Cr3Fe3Ir2 (P-6m2)

The starting structure is that of Mn3Pt (P6_3/mmc), with Mn replaced by equal parts of Cr and Fe and Pt replaced by Ir in one ordered arrangement.

How was it computed?
LDA: plane-wave DFT (Quantum ESPRESSO), gave the structure
SevenNet-l3i5: machine-learned potential, relaxed for itself
r2SCAN+rVV10: meta-GGA DFT (our DFT code), relaxed for itself

Computing times, on virtual CPUs of a shared Intel Xeon (Granite Rapids) server
Method | k-points | One run
LDA (Quantum ESPRESSO) | 8×8×9 | 1.8 min on 8 CPUs
r2SCAN+rVV10 (our DFT code) | 8×8×9 | not given
SevenNet-l3i5 | n/a | under 1 s on 1 CPU
One run is the wall time to compute the 8-atom cell from scratch, at fixed geometry with those k-points, plus any analysis of its bands, orbitals and charges, which differs between methods.

The density of states is a broadened average over interpolated bands, and can be 20% or more from the value at the Fermi level itself. The properties listed below are for a state with no moment on Cr or Fe.

Where are the atoms?
data_Cr3Fe3Ir2
_symmetry_space_group_name_H-M 'P-6m2'
_symmetry_Int_Tables_number 187
_cell_length_a 5.08
_cell_length_b 5.08
_cell_length_c 4.005
_cell_angle_alpha 90
_cell_angle_beta 90
_cell_angle_gamma 120
loop_
_atom_site_label
_atom_site_fract_x
_atom_site_fract_y
_atom_site_fract_z
Cr1 0.0157 0.5079 0
Fe1 0.1771 0.3543 0.5
Ir1 0.6667 0.3333 0.5
Ir2 0 0 0

What is known of its stability?
At 0 K, SevenNet-l3i5 finds a vibration that is very soft or unstable.

What does the calculation predict?
Method | Formation energy (eV/atom) | Volume per atom (Å³) | Bulk modulus (GPa) | Density of states at E_F (states/eV per atom)
LDA | −0.142 | 11.19 | n/a | 1.00
SevenNet-l3i5 | −0.143 | 12.16 | 171 | n/a
r2SCAN+rVV10 | 0.251 | 11.48 | n/a | 0.98

It has no band gap in LDA, and the states at the Fermi level are mainly Fe d and Cr d.